Relaxed structures: La2Au3AgAl4

In La2Au3AgAl4, one Al atom in 12 (site 2 of 3) was replaced by In, Sn or Pb. All runs used one cell of 30 atoms, in which the atoms and the lattice relaxed.

La2Au3AgAl4 (C222), relaxed in r2SCAN:
{"group": "C222", "cell": {"a": 6.279, "b": 6.313, "c": 10.532}, "sites": [["Ag", "2a", 0, 0, 0], ["Al", "2c", 0, 0.5, 0.5], ["Al", "2d", 0, 0, 0.5], ["Al", "4k", 0.25, 0.25, 0.8694], ["Au", "2b", 0, 0.5, 0], ["Au", "4k", 0.25, 0.25, 0.6281], ["La", "4k", 0.25, 0.25, 0.2503]]}

La2Au3AgAl4 (C222), relaxed in PBEsol:
{"group": "C222", "cell": {"a": 6.236, "b": 6.27, "c": 10.434}, "sites": [["Ag", "2a", 0, 0, 0], ["Al", "2c", 0, 0.5, 0.5], ["Al", "2d", 0, 0, 0.5], ["Al", "4k", 0.25, 0.25, 0.8692], ["Au", "2b", 0, 0.5, 0], ["Au", "4k", 0.25, 0.25, 0.6284], ["La", "4k", 0.25, 0.25, 0.2502]]}

La2Au3AgAl4 (C222), relaxed in r2SCAN+SOC:
{"group": "C222", "cell": {"a": 6.258, "b": 6.301, "c": 10.523}, "sites": [["Ag", "2a", 0, 0, 0], ["Al", "2c", 0, 0.5, 0.5], ["Al", "2d", 0, 0, 0.5], ["Al", "4k", 0.25, 0.25, 0.8691], ["Au", "2b", 0, 0.5, 0], ["Au", "4k", 0.25, 0.25, 0.6281], ["La", "4k", 0.25, 0.25, 0.251]]}

La2Au3AgAl4 (C222), relaxed in HISS:
{"group": "C222", "cell": {"a": 6.28, "b": 6.315, "c": 10.524}, "sites": [["Ag", "2a", 0, 0, 0], ["Al", "2c", 0, 0.5, 0.5], ["Al", "2d", 0, 0, 0.5], ["Al", "4k", 0.25, 0.25, 0.8687], ["Au", "2b", 0, 0.5, 0], ["Au", "4k", 0.25, 0.25, 0.6275], ["La", "4k", 0.25, 0.25, 0.2517]]}

La2Au3AgAl4 (C222), relaxed in HSE06:
{"group": "C222", "cell": {"a": 6.283, "b": 6.321, "c": 10.531}, "sites": [["Ag", "2a", 0, 0, 0], ["Al", "2c", 0, 0.5, 0.5], ["Al", "2d", 0, 0, 0.5], ["Al", "4k", 0.25, 0.25, 0.8687], ["Au", "2b", 0, 0.5, 0], ["Au", "4k", 0.25, 0.25, 0.6276], ["La", "4k", 0.25, 0.25, 0.2512]]}

In substituting for Al (site 2 of 3) in La2Au3AgAl4 (C222), 1 in 12, relaxed in r2SCAN:
{"group": "C222", "cell": {"a": 6.331, "b": 18.956, "c": 10.571}, "sites": [["Ag", "2a", 0, 0, 0], ["Ag", "4g", 0, 0.333, 0], ["Al", "2c", 0, 0.5, 0.5], ["Al", "4h", 0, 0.1679, 0.5], ["Al", "4h", 0, 0.3307, 0.5], ["Al", "4k", 0.25, 0.25, 0.8705], ["Al", "8l", 0.2497, 0.0832, 0.128], ["Au", "2b", 0, 0.5, 0], ["Au", "4g", 0, 0.167, 0], ["Au", "4k", 0.25, 0.25, 0.63], ["Au", "8l", 0.2367, 0.4122, 0.367], ["In", "2d", 0, 0, 0.5], ["La", "4k", 0.25, 0.25, 0.2484], ["La", "8l", 0.25, 0.0839, 0.7519]]}

In substituting for Al (site 2 of 3) in La2Au3AgAl4 (C222), 1 in 12, relaxed in PBEsol:
{"group": "C222", "cell": {"a": 6.289, "b": 18.821, "c": 10.473}, "sites": [["Ag", "2a", 0, 0, 0], ["Ag", "4g", 0, 0.333, 0], ["Al", "2c", 0, 0.5, 0.5], ["Al", "4h", 0, 0.1676, 0.5], ["Al", "4h", 0, 0.3307, 0.5], ["Al", "4k", 0.25, 0.25, 0.8702], ["Al", "8l", 0.2495, 0.0832, 0.1281], ["Au", "2b", 0, 0.5, 0], ["Au", "4g", 0, 0.1671, 0], ["Au", "4k", 0.25, 0.25, 0.6302], ["Au", "8l", 0.2367, 0.4122, 0.3668], ["In", "2d", 0, 0, 0.5], ["La", "4k", 0.25, 0.25, 0.2484], ["La", "8l", 0.2498, 0.0837, 0.7519]]}

In substituting for Al (site 2 of 3) in La2Au3AgAl4 (C222), 1 in 12, relaxed in r2SCAN+SOC:
{"group": "C222", "cell": {"a": 6.321, "b": 18.883, "c": 10.566}, "sites": [["Ag", "2a", 0, 0, 0], ["Ag", "4g", 0, 0.333, 0], ["Al", "2c", 0, 0.5, 0.5], ["Al", "4h", 0, 0.168, 0.5], ["Al", "4h", 0, 0.3308, 0.5], ["Al", "4k", 0.25, 0.25, 0.8701], ["Al", "8l", 0.2496, 0.0832, 0.1284], ["Au", "2b", 0, 0.5, 0], ["Au", "4g", 0, 0.167, 0], ["Au", "4k", 0.25, 0.25, 0.6299], ["Au", "8l", 0.237, 0.4122, 0.3671], ["In", "2d", 0, 0, 0.5], ["La", "4k", 0.25, 0.25, 0.249], ["La", "8l", 0.2499, 0.4162, 0.7513]]}

In substituting for Al (site 2 of 3) in La2Au3AgAl4 (C222), 1 in 12, relaxed in HISS:
{"group": "C222", "cell": {"a": 6.332, "b": 18.955, "c": 10.567}, "sites": [["Ag", "2a", 0, 0, 0], ["Ag", "4g", 0, 0.333, 0], ["Al", "2c", 0, 0.5, 0.5], ["Al", "4h", 0, 0.1678, 0.5], ["Al", "4h", 0, 0.3309, 0.5], ["Al", "4k", 0.25, 0.25, 0.8698], ["Al", "8l", 0.2495, 0.0831, 0.1286], ["Au", "2b", 0, 0.5, 0], ["Au", "4g", 0, 0.1671, 0], ["Au", "4k", 0.25, 0.25, 0.6294], ["Au", "8l", 0.2374, 0.4125, 0.3677], ["In", "2d", 0, 0, 0.5], ["La", "4k", 0.25, 0.25, 0.25], ["La", "8l", 0.2499, 0.0838, 0.7506]]}

In substituting for Al (site 2 of 3) in La2Au3AgAl4 (C222), 1 in 12, relaxed in HSE06:
{"group": "C222", "cell": {"a": 6.338, "b": 18.971, "c": 10.575}, "sites": [["Ag", "2a", 0, 0, 0], ["Ag", "4g", 0, 0.333, 0], ["Al", "2c", 0, 0.5, 0.5], ["Al", "4h", 0, 0.1678, 0.5], ["Al", "4h", 0, 0.3308, 0.5], ["Al", "4k", 0.25, 0.25, 0.8698], ["Al", "8l", 0.2494, 0.0831, 0.1285], ["Au", "2b", 0, 0.5, 0], ["Au", "4g", 0, 0.1671, 0], ["Au", "4k", 0.25, 0.25, 0.6295], ["Au", "8l", 0.2367, 0.4123, 0.3674], ["In", "2d", 0, 0, 0.5], ["La", "4k", 0.25, 0.25, 0.2495], ["La", "8l", 0.2499, 0.0838, 0.7512]]}

Sn substituting for Al (site 2 of 3) in La2Au3AgAl4 (C222), 1 in 12, relaxed in r2SCAN:
{"group": "C222", "cell": {"a": 6.322, "b": 18.963, "c": 10.583}, "sites": [["Ag", "2a", 0, 0, 0], ["Ag", "4g", 0, 0.3333, 0], ["Al", "2c", 0, 0.5, 0.5], ["Al", "4h", 0, 0.1696, 0.5], ["Al", "4h", 0, 0.3303, 0.5], ["Al", "4k", 0.25, 0.25, 0.8713], ["Al", "8l", 0.2499, 0.4169, 0.1281], ["Au", "2b", 0, 0.5, 0], ["Au", "4g", 0, 0.1667, 0], ["Au", "4k", 0.25, 0.25, 0.6313], ["Au", "8l", 0.2376, 0.4119, 0.3678], ["La", "4k", 0.25, 0.25, 0.2474], ["La", "8l", 0.2497, 0.0837, 0.7517], ["Sn", "2d", 0, 0, 0.5]]}

Sn substituting for Al (site 2 of 3) in La2Au3AgAl4 (C222), 1 in 12, relaxed in PBEsol:
{"group": "C222", "cell": {"a": 6.28, "b": 18.83, "c": 10.482}, "sites": [["Ag", "2a", 0, 0, 0], ["Ag", "4g", 0, 0.3333, 0], ["Al", "2c", 0, 0.5, 0.5], ["Al", "4h", 0, 0.1693, 0.5], ["Al", "4h", 0, 0.3303, 0.5], ["Al", "4k", 0.25, 0.25, 0.8713], ["Al", "8l", 0.2499, 0.4169, 0.1283], ["Au", "2b", 0, 0.5, 0], ["Au", "4g", 0, 0.1666, 0], ["Au", "4k", 0.25, 0.25, 0.6316], ["Au", "8l", 0.2378, 0.412, 0.3677], ["La", "4k", 0.25, 0.25, 0.2474], ["La", "8l", 0.2497, 0.0837, 0.7516], ["Sn", "2d", 0, 0, 0.5]]}

Sn substituting for Al (site 2 of 3) in La2Au3AgAl4 (C222), 1 in 12, relaxed in r2SCAN+SOC:
{"group": "C222", "cell": {"a": 6.313, "b": 18.89, "c": 10.574}, "sites": [["Ag", "2a", 0, 0, 0], ["Ag", "4g", 0, 0.3332, 0], ["Al", "2c", 0, 0.5, 0.5], ["Al", "4h", 0, 0.1696, 0.5], ["Al", "4h", 0, 0.3305, 0.5], ["Al", "4k", 0.25, 0.25, 0.8709], ["Al", "8l", 0.2498, 0.4169, 0.1284], ["Au", "2b", 0, 0.5, 0], ["Au", "4g", 0, 0.1667, 0], ["Au", "4k", 0.25, 0.25, 0.631], ["Au", "8l", 0.238, 0.412, 0.3679], ["La", "4k", 0.25, 0.25, 0.248], ["La", "8l", 0.2499, 0.4162, 0.7513], ["Sn", "2d", 0, 0, 0.5]]}

Sn substituting for Al (site 2 of 3) in La2Au3AgAl4 (C222), 1 in 12, relaxed in HISS:
{"group": "C222", "cell": {"a": 6.319, "b": 18.954, "c": 10.579}, "sites": [["Ag", "2a", 0, 0, 0], ["Ag", "4g", 0, 0.3333, 0], ["Al", "2c", 0, 0.5, 0.5], ["Al", "4h", 0, 0.1697, 0.5], ["Al", "4h", 0, 0.3305, 0.5], ["Al", "4k", 0.25, 0.25, 0.8707], ["Al", "8l", 0.2499, 0.4169, 0.1288], ["Au", "2b", 0, 0.5, 0], ["Au", "4g", 0, 0.1667, 0], ["Au", "4k", 0.25, 0.25, 0.631], ["Au", "8l", 0.2389, 0.4124, 0.3688], ["La", "4k", 0.25, 0.25, 0.249], ["La", "8l", 0.2495, 0.0836, 0.7501], ["Sn", "2d", 0, 0, 0.5]]}

Sn substituting for Al (site 2 of 3) in La2Au3AgAl4 (C222), 1 in 12, relaxed in HSE06:
{"group": "C222", "cell": {"a": 6.326, "b": 18.975, "c": 10.584}, "sites": [["Ag", "2a", 0, 0, 0], ["Ag", "4g", 0, 0.3333, 0], ["Al", "2c", 0, 0.5, 0.5], ["Al", "4h", 0, 0.1696, 0.5], ["Al", "4h", 0, 0.3303, 0.5], ["Al", "4k", 0.25, 0.25, 0.8708], ["Al", "8l", 0.25, 0.4169, 0.1287], ["Au", "2b", 0, 0.5, 0], ["Au", "4g", 0, 0.1667, 0], ["Au", "4k", 0.25, 0.25, 0.6311], ["Au", "8l", 0.2381, 0.4121, 0.3684], ["La", "4k", 0.25, 0.25, 0.2485], ["La", "8l", 0.2495, 0.0836, 0.7506], ["Sn", "2d", 0, 0, 0.5]]}

Pb substituting for Al (site 2 of 3) in La2Au3AgAl4 (C222), 1 in 12, relaxed in r2SCAN:
{"group": "C222", "cell": {"a": 6.332, "b": 19.028, "c": 10.605}, "sites": [["Ag", "2a", 0, 0, 0], ["Ag", "4g", 0, 0.3333, 0], ["Al", "2c", 0, 0.5, 0.5], ["Al", "4h", 0, 0.1706, 0.5], ["Al", "4h", 0, 0.3289, 0.5], ["Al", "4k", 0.25, 0.25, 0.8721], ["Al", "8l", 0.25, 0.0829, 0.1268], ["Au", "2b", 0, 0.5, 0], ["Au", "4g", 0, 0.1667, 0], ["Au", "4k", 0.25, 0.25, 0.6326], ["Au", "8l", 0.2308, 0.4096, 0.3653], ["La", "4k", 0.25, 0.25, 0.246], ["La", "8l", 0.2491, 0.084, 0.7526], ["Pb", "2d", 0, 0, 0.5]]}

Pb substituting for Al (site 2 of 3) in La2Au3AgAl4 (C222), 1 in 12, relaxed in PBEsol:
{"group": "C222", "cell": {"a": 6.291, "b": 18.898, "c": 10.5}, "sites": [["Ag", "2a", 0, 0, 0], ["Ag", "4g", 0, 0.3333, 0], ["Al", "2c", 0, 0.5, 0.5], ["Al", "4h", 0, 0.17, 0.5], ["Al", "4h", 0, 0.3289, 0.5], ["Al", "4k", 0.25, 0.25, 0.8721], ["Al", "8l", 0.2498, 0.0829, 0.1269], ["Au", "2b", 0, 0.5, 0], ["Au", "4g", 0, 0.1667, 0], ["Au", "4k", 0.25, 0.25, 0.6327], ["Au", "8l", 0.2312, 0.4097, 0.3652], ["La", "4k", 0.25, 0.25, 0.2462], ["La", "8l", 0.2492, 0.084, 0.7527], ["Pb", "2d", 0, 0, 0.5]]}

Pb substituting for Al (site 2 of 3) in La2Au3AgAl4 (C222), 1 in 12, relaxed in r2SCAN+SOC:
{"group": "C222", "cell": {"a": 6.323, "b": 18.957, "c": 10.592}, "sites": [["Ag", "2a", 0, 0, 0], ["Ag", "4g", 0, 0.3333, 0], ["Al", "2c", 0, 0.5, 0.5], ["Al", "4h", 0, 0.1707, 0.5], ["Al", "4h", 0, 0.329, 0.5], ["Al", "4k", 0.25, 0.25, 0.8718], ["Al", "8l", 0.25, 0.4171, 0.1272], ["Au", "2b", 0, 0.5, 0], ["Au", "4g", 0, 0.1667, 0], ["Au", "4k", 0.25, 0.25, 0.6324], ["Au", "8l", 0.2315, 0.4098, 0.3656], ["La", "4k", 0.25, 0.25, 0.2465], ["La", "8l", 0.2493, 0.0839, 0.752], ["Pb", "2d", 0, 0, 0.5]]}

Pb substituting for Al (site 2 of 3) in La2Au3AgAl4 (C222), 1 in 12, relaxed in HISS:
{"group": "C222", "cell": {"a": 6.328, "b": 19.017, "c": 10.602}, "sites": [["Ag", "2a", 0, 0, 0], ["Ag", "4g", 0, 0.3334, 0], ["Al", "2c", 0, 0.5, 0.5], ["Al", "4h", 0, 0.1707, 0.5], ["Al", "4h", 0, 0.3291, 0.5], ["Al", "4k", 0.25, 0.25, 0.8717], ["Al", "8l", 0.2498, 0.0828, 0.1275], ["Au", "2b", 0, 0.5, 0], ["Au", "4g", 0, 0.1667, 0], ["Au", "4k", 0.25, 0.25, 0.6323], ["Au", "8l", 0.2325, 0.4103, 0.3665], ["La", "4k", 0.25, 0.25, 0.2476], ["La", "8l", 0.2488, 0.0839, 0.7511], ["Pb", "2d", 0, 0, 0.5]]}

Pb substituting for Al (site 2 of 3) in La2Au3AgAl4 (C222), 1 in 12, relaxed in HSE06:
{"group": "C222", "cell": {"a": 6.335, "b": 19.041, "c": 10.606}, "sites": [["Ag", "2a", 0, 0, 0], ["Ag", "4g", 0, 0.3333, 0], ["Al", "2c", 0, 0.5, 0.5], ["Al", "4h", 0, 0.1704, 0.5], ["Al", "4h", 0, 0.3289, 0.5], ["Al", "4k", 0.25, 0.25, 0.8717], ["Al", "8l", 0.2498, 0.0829, 0.1274], ["Au", "2b", 0, 0.5, 0], ["Au", "4g", 0, 0.1668, 0], ["Au", "4k", 0.25, 0.25, 0.6324], ["Au", "8l", 0.2316, 0.41, 0.366], ["La", "4k", 0.25, 0.25, 0.2472], ["La", "8l", 0.2488, 0.0839, 0.7517], ["Pb", "2d", 0, 0, 0.5]]}
